Crystal record: VSnSe2S2 (P3m1)

VSnSe2S2 was built from VSnS4 (P-3m1; itself made from SnS2 by substitution) by making a 2 + 2 superlattice of S and Se (0001) planes.

Method
We optimised the atoms and lattice with plane-wave PBE+D3(BJ) in GPAW, keeping the symmetry. We then ran r2SCAN+rVV10 (VASP) and all-electron LDA (FLEUR) on the result.

Computing times, on virtual CPUs of a shared server
Method | k-points | One run
PBE+D3(BJ) (GPAW) | 12×12×3 | 2.4 min on 4 CPUs
LDA (FLEUR) | 12×12×3 | not given
r2SCAN+rVV10 (VASP) | 12×12×3 | not given
One run is the wall time to compute the 6-atom cell from scratch, at fixed geometry with those k-points, plus any analysis of its bands, orbitals and charges, which differs between methods.

A machine-learned potential finds that this structure, once disturbed, distorts and gains at least 10 meV per atom. The density of states is a broadened average over interpolated bands, and can be 20% or more from the value at the Fermi level itself. The formation energy's elemental references include the S8 molecule. The spins were started parallel, and another order may lie lower.

Properties
Property | PBE+D3(BJ) | r2SCAN+rVV10 | LDA
Formation energy (eV/atom) | −0.554 | n/a | n/a
Spin moment per atom (μB) | 0.17 | 0.17 | 0.17
Volume per atom (Å³) | 21.06 | n/a | n/a
Density of states within 0.4 eV of E_F (states/eV per atom) | 0.48 | 0.42 | 0.53

It has no band gap in PBE+D3(BJ), and the states at the Fermi level are mainly V d.

Structure
The crystal is trigonal (P3m1). Its primitive cell in POSCAR format:
VSnSe2S2
1.0
3.5555 0 0
-1.7777 3.0791 0
0 0 11.5445
Se S V Sn
2 2 1 1
Direct
0.6667 0.3333 0.1345
0.3333 0.6667 0.3823
0.6667 0.3333 0.6222
0.3333 0.6667 0.857
0 0 0.5153
0 0 0.9886